Relaxed structures: Ag3Zn4Al2

In Ag3Zn4Al2, one Ag atom in 12 (next to 2 Ag, 4 Al and 6 Zn) was replaced by Cu or Pt. All runs used one cell of 36 atoms, in which the atoms and the lattice relaxed.

Ag3Zn4Al2 (C2/m), relaxed in r2SCAN (doubtful: the k-mesh, or the interpolation on it, may be too coarse):
{"group": "C2/m", "cell": {"a": 12.095, "b": 3.946, "c": 6.179, "beta": 108.87}, "sites": [["Ag", "2a", 0, 0, 0], ["Ag", "4i", 0.1183, 0, 0.6658], ["Al", "4i", 0.1646, 0.5, 0.0001], ["Zn", "4i", 0.0575, 0.5, 0.3371], ["Zn", "4i", 0.2217, 0, 0.3316]]}

Ag3Zn4Al2 (C2/m), relaxed in PBEsol (doubtful: the k-mesh, or the interpolation on it, may be too coarse):
{"group": "C2/m", "cell": {"a": 12.034, "b": 3.924, "c": 6.16, "beta": 109.23}, "sites": [["Ag", "2a", 0, 0, 0], ["Ag", "4i", 0.1188, 0, 0.6685], ["Al", "4i", 0.1632, 0.5, 0.0012], ["Zn", "4i", 0.0568, 0.5, 0.3397], ["Zn", "4i", 0.2219, 0, 0.3345]]}

Ag3Zn4Al2 (C2/m), relaxed in HSE06 (doubtful: the k-mesh, or the interpolation on it, may be too coarse):
{"group": "C2/m", "cell": {"a": 12.258, "b": 3.974, "c": 6.257, "beta": 108.69}, "sites": [["Ag", "2a", 0, 0, 0], ["Ag", "4i", 0.1182, 0, 0.6661], ["Al", "4i", 0.1655, 0.5, 0.9995], ["Zn", "4i", 0.0565, 0.5, 0.3355], ["Zn", "4i", 0.2216, 0, 0.3308]]}

Cu substituting for Ag (next to 2 Ag, 4 Al and 6 Zn) in Ag3Zn4Al2 (C2/m), 1 in 12, relaxed in r2SCAN (doubtful: the k-mesh, or the interpolation on it, may be too coarse):
{"group": "C2/m", "cell": {"a": 12.351, "b": 7.853, "c": 11.592, "beta": 101.26}, "sites": [["Ag", "2b", 0, 0.5, 0], ["Ag", "4f", 0.25, 0.25, 0.5], ["Ag", "4i", 0.2227, 0.5, 0.1189], ["Ag", "4i", 0.2248, 0, 0.1149], ["Ag", "8j", 0.0236, 0.2482, 0.3802], ["Al", "4i", 0.1655, 0.5, 0.3338], ["Al", "4i", 0.1682, 0, 0.3353], ["Al", "8j", 0.0795, 0.2426, 0.1596], ["Cu", "2a", 0, 0, 0], ["Zn", "4i", 0.0556, 0.5, 0.7806], ["Zn", "4i", 0.056, 0, 0.7846], ["Zn", "4i", 0.1094, 0.5, 0.5581], ["Zn", "4i", 0.1109, 0, 0.5588], ["Zn", "8j", 0.1382, 0.2427, 0.9437], ["Zn", "8j", 0.1958, 0.2501, 0.7229]]}

Cu substituting for Ag (next to 2 Ag, 4 Al and 6 Zn) in Ag3Zn4Al2 (C2/m), 1 in 12, relaxed in PBEsol (doubtful: the k-mesh, or the interpolation on it, may be too coarse):
{"group": "C2/m", "cell": {"a": 12.311, "b": 7.81, "c": 11.506, "beta": 100.98}, "sites": [["Ag", "2b", 0, 0.5, 0], ["Ag", "4f", 0.25, 0.25, 0.5], ["Ag", "4i", 0.2216, 0.5, 0.1193], ["Ag", "4i", 0.2238, 0, 0.1156], ["Ag", "8j", 0.0249, 0.2482, 0.3799], ["Al", "4i", 0.1669, 0.5, 0.3353], ["Al", "4i", 0.1695, 0, 0.3365], ["Al", "8j", 0.078, 0.2426, 0.1583], ["Cu", "2a", 0, 0, 0], ["Zn", "4i", 0.0568, 0.5, 0.7801], ["Zn", "4i", 0.0577, 0, 0.7843], ["Zn", "4i", 0.1078, 0.5, 0.5575], ["Zn", "4i", 0.1092, 0, 0.5581], ["Zn", "8j", 0.1399, 0.2431, 0.9441], ["Zn", "8j", 0.1942, 0.2499, 0.7229]]}

Cu substituting for Ag (next to 2 Ag, 4 Al and 6 Zn) in Ag3Zn4Al2 (C2/m), 1 in 12, relaxed in HSE06 (doubtful: the k-mesh, or the interpolation on it, may be too coarse):
{"group": "C2/m", "cell": {"a": 12.5, "b": 7.907, "c": 11.786, "beta": 101.44}, "sites": [["Ag", "2b", 0, 0.5, 0], ["Ag", "4f", 0.25, 0.25, 0.5], ["Ag", "4i", 0.2231, 0.5, 0.1187], ["Ag", "4i", 0.2243, 0, 0.1148], ["Ag", "8j", 0.0237, 0.2482, 0.3806], ["Al", "4i", 0.1648, 0.5, 0.3327], ["Al", "4i", 0.1673, 0, 0.3344], ["Al", "8j", 0.0806, 0.2436, 0.1611], ["Cu", "2a", 0, 0, 0], ["Zn", "4i", 0.0551, 0.5, 0.7805], ["Zn", "4i", 0.0558, 0, 0.7841], ["Zn", "4i", 0.1097, 0.5, 0.5567], ["Zn", "4i", 0.1114, 0, 0.5577], ["Zn", "8j", 0.1377, 0.2436, 0.9448], ["Zn", "8j", 0.1962, 0.2505, 0.7226]]}

Pt substituting for Ag (next to 2 Ag, 4 Al and 6 Zn) in Ag3Zn4Al2 (C2/m), 1 in 12, relaxed in r2SCAN (doubtful: the k-mesh, or the interpolation on it, may be too coarse):
{"group": "C2/m", "cell": {"a": 12.465, "b": 7.797, "c": 11.531, "beta": 100.19}, "sites": [["Ag", "2b", 0, 0.5, 0], ["Ag", "4f", 0.25, 0.25, 0.5], ["Ag", "4i", 0.2193, 0.5, 0.1191], ["Ag", "4i", 0.2315, 0, 0.1181], ["Ag", "8j", 0.0238, 0.2486, 0.3799], ["Al", "4i", 0.1658, 0.5, 0.3343], ["Al", "4i", 0.1699, 0, 0.3363], ["Al", "8j", 0.0793, 0.238, 0.1594], ["Pt", "2a", 0, 0, 0], ["Zn", "4i", 0.0528, 0.5, 0.78], ["Zn", "4i", 0.0587, 0, 0.7797], ["Zn", "4i", 0.1096, 0.5, 0.5571], ["Zn", "4i", 0.1111, 0, 0.5586], ["Zn", "8j", 0.1403, 0.2421, 0.9437], ["Zn", "8j", 0.1948, 0.2489, 0.7226]]}

Pt substituting for Ag (next to 2 Ag, 4 Al and 6 Zn) in Ag3Zn4Al2 (C2/m), 1 in 12, relaxed in PBEsol (doubtful: the k-mesh, or the interpolation on it, may be too coarse):
{"group": "C2/m", "cell": {"a": 12.544, "b": 7.697, "c": 11.421, "beta": 99.23}, "sites": [["Ag", "2b", 0, 0.5, 0], ["Ag", "4f", 0.25, 0.25, 0.5], ["Ag", "4i", 0.2179, 0.5, 0.1191], ["Ag", "4i", 0.229, 0, 0.1188], ["Ag", "8j", 0.0252, 0.2479, 0.3796], ["Al", "4i", 0.1672, 0.5, 0.3358], ["Al", "4i", 0.1717, 0, 0.3376], ["Al", "8j", 0.0768, 0.2393, 0.1584], ["Pt", "2a", 0, 0, 0], ["Zn", "4i", 0.0561, 0.5, 0.7796], ["Zn", "4i", 0.0617, 0, 0.7805], ["Zn", "4i", 0.1073, 0.5, 0.5558], ["Zn", "4i", 0.1093, 0, 0.5574], ["Zn", "8j", 0.1423, 0.2427, 0.9445], ["Zn", "8j", 0.1925, 0.2489, 0.7221]]}

Pt substituting for Ag (next to 2 Ag, 4 Al and 6 Zn) in Ag3Zn4Al2 (C2/m), 1 in 12, relaxed in HSE06 (doubtful: the k-mesh, or the interpolation on it, may be too coarse):
{"group": "C2/m", "cell": {"a": 12.724, "b": 7.804, "c": 11.619, "beta": 99.54}, "sites": [["Ag", "2b", 0, 0.5, 0], ["Ag", "4f", 0.25, 0.25, 0.5], ["Ag", "4i", 0.2167, 0.5, 0.1189], ["Ag", "4i", 0.2309, 0, 0.118], ["Ag", "8j", 0.0243, 0.2479, 0.3794], ["Al", "4i", 0.1649, 0.5, 0.3337], ["Al", "4i", 0.1698, 0, 0.3359], ["Al", "8j", 0.078, 0.2358, 0.1587], ["Pt", "2a", 0, 0, 0], ["Zn", "4i", 0.0533, 0.5, 0.7804], ["Zn", "4i", 0.0602, 0, 0.7806], ["Zn", "4i", 0.1091, 0.5, 0.5559], ["Zn", "4i", 0.1111, 0, 0.5575], ["Zn", "8j", 0.1406, 0.2407, 0.9448], ["Zn", "8j", 0.1951, 0.2485, 0.7226]]}
